Relaxed structures from a DFT study of β-Ga2O3 (C2/m) with Se on 2.78% of the O sites (1.6×10²¹ cm⁻³); periodic array of neutral dopants, site beside 3 Ga (1 of them tetrahedral), at the undoped r2SCAN lattice

They can include metastable forms, forms that only their symmetry keeps from distorting, and reference structures, such as a clean host or a free molecule. Many lattices were held, and may come from another functional.

A doped cell (24 Ga, 35 O and 1 Se atoms), relaxed in r2SCAN on the undoped crystal's lattice:
60
Lattice="4.7396 4.5596 5.6432 -4.7396 4.5596 -5.6432 -7.5168 4.5596 5.6385" pbc="T T T"
Ga -4.024 4.553 -3.95
O -3.557 4.514 -2.176
Ga -6.827 7.594 -1.66
O -5.842 6.066 -1.379
Ga -3.972 5.973 -0.933
O -8.173 7.596 -0.369
O -2.033 3.036 -0.333
O -2.007 6.018 -0.263
O -4.118 4.531 0.391
O -4.079 7.596 0.376
O -10.226 9.129 0.359
Ga -8.316 6.089 1.015
Ga -8.317 9.104 1.014
Ga -2.226 1.507 1.077
Ga -2.226 4.565 1.077
Ga -2.192 7.596 1.072
O -0.334 1.469 1.344
Ga 0.571 3.035 1.302
O -0.335 4.602 1.345
O -6.404 6.095 1.337
O -6.404 9.097 1.336
O -0.291 7.595 1.417
Ga -5.473 4.558 1.687
Ga 0.716 6.077 1.693
Ga -5.408 7.597 1.66
O -2.564 3.035 2.217
O -2.603 6.081 2.229
O -8.706 7.597 2.175
O -2.602 9.11 2.229
O -8.543 10.597 2.171
Se 1.668 3.035 3.279
O -4.969 4.541 3.442
O -4.918 7.597 3.404
O -4.97 10.652 3.441
O 1.183 6.115 3.467
Ga -8.258 7.598 3.944
Ga -2.099 6.085 3.981
Ga -2.1 9.104 3.981
Ga -8.242 10.631 3.998
O -1.102 4.562 4.263
O -7.228 6.097 4.26
O -1.095 7.595 4.277
O -7.228 9.099 4.259
O -7.241 12.156 4.294
Ga -5.301 6.078 4.551
Ga 0.812 7.595 4.613
Ga -5.302 9.116 4.551
Ga -5.345 12.155 4.623
Ga 0.767 4.656 4.711
O -3.427 6.069 5.272
O -3.428 9.124 5.273
O 2.733 4.614 5.38
O -5.453 7.596 5.865
O 0.621 6.099 6.034
O -5.486 10.624 6.003
Ga -3.579 7.598 6.67
O -1.68 7.597 6.985
Ga -0.735 6.074 7.33
O -3.805 9.157 7.815
Ga -3.5 9.124 9.642
